Computed properties of Hg2Be2S3Te (Cm)

This crystal was derived from Hg2Zn2S3Te (Cm; itself made from ZnS by substitution) by replacing Zn by Mg, then replacing Mg by Be.

Structure relaxed by r2SCAN in the program VASP. Also run on that structure: the hybrid HSE06 (VASP). Relaxed separately: PBEsol (VASP).

Computing times, on virtual CPUs of a shared Intel Xeon server
Method | k-points | One run
r2SCAN (VASP) | 10×10×5 | 3.8 min on 16 CPUs
PBEsol (VASP) | 10×10×5 | 1.8 min on 6 CPUs
HSE06 (VASP) | 5×5×3 | 15 min on 16 CPUs
HSE06+BSE (VASP) | 7×7×4 | 58 min on 16 CPUs
One run is the wall time to compute the 8-atom cell from scratch, at fixed geometry with those k-points, plus any analysis of its bands, orbitals and charges, which differs between methods. The time of a method with +BSE in its name includes its semilocal bands and screening, but not the run whose gap it borrows.

Spin-orbit coupling is left out of the properties listed below, though the crystal holds Hg and Te. The formation energy's elemental references include the S8 molecule. Optical values are for the mean permittivity over polarisations, from direct transitions, broadened by 0.1 eV or more, and lack excitons, local fields and phonons. They have a k-mesh of their own (14×14×8), which can leave them a few per cent off. For HSE06 they come from the transitions of r2SCAN, all moved by the difference between the direct gaps, which can jump by a few tenths of an eV where that gap changes its k-point or its bands. The onset of absorption is not the band gap. In tests on known crystals, it was typically 23% too low in PBEsol and 8% too low in r2SCAN, but 9% too high with the hybrid HSE06. In tests on transparent crystals, the index at 589 nm was typically 11% too high in PBEsol and 6% too high in r2SCAN, and 3 or 4% off with the hybrid HSE06. In tests on known crystals, the index and extinction at 193 nm were typically 0.1 off, and at times 0.6. A method whose gap is too narrow can find absorption in a crystal that is really transparent at that wavelength.

data_Hg2Be2S3Te
_symmetry_space_group_name_H-M 'Cm'
_symmetry_Int_Tables_number 8
_cell_length_a 13.262
_cell_length_b 3.936
_cell_length_c 6.8
_cell_angle_alpha 90
_cell_angle_beta 99.92
_cell_angle_gamma 90
loop_
_atom_site_label
_atom_site_fract_x
_atom_site_fract_y
_atom_site_fract_z
S1 0.1657 0 0.067
S2 0.6605 0 0.5393
S3 0.9554 0 0.318
Be1 0.008 0 0.0338
Be2 0.5054 0 0.4758
Te1 0.4499 0 0.819
Hg1 0.7639 0 0.2497
Hg2 0.2411 0 0.7474

Property | r2SCAN | HSE06 | PBEsol
Band gap (eV) | 0.97 | 1.52 | 0.61
Formation energy (eV/atom) | −0.495 | n/a | −0.423
Volume per atom (Å³) | 21.85 | n/a | 21.33
Onset of strong absorption (10 per μm), in eV | 2.55 | 2.92 | 2.24
Reflectance at 589 nm (%) | 26.3 | 23.5 | 29.4
Refractive index at 589 nm | 3.08 | 2.88 | 3.32
Extinction coefficient at 193 nm | 1.85 | 1.70 | 2.27

In r2SCAN the gap is direct; the valence edge is mainly S p and Te p; the conduction edge is mainly Hg s and S s.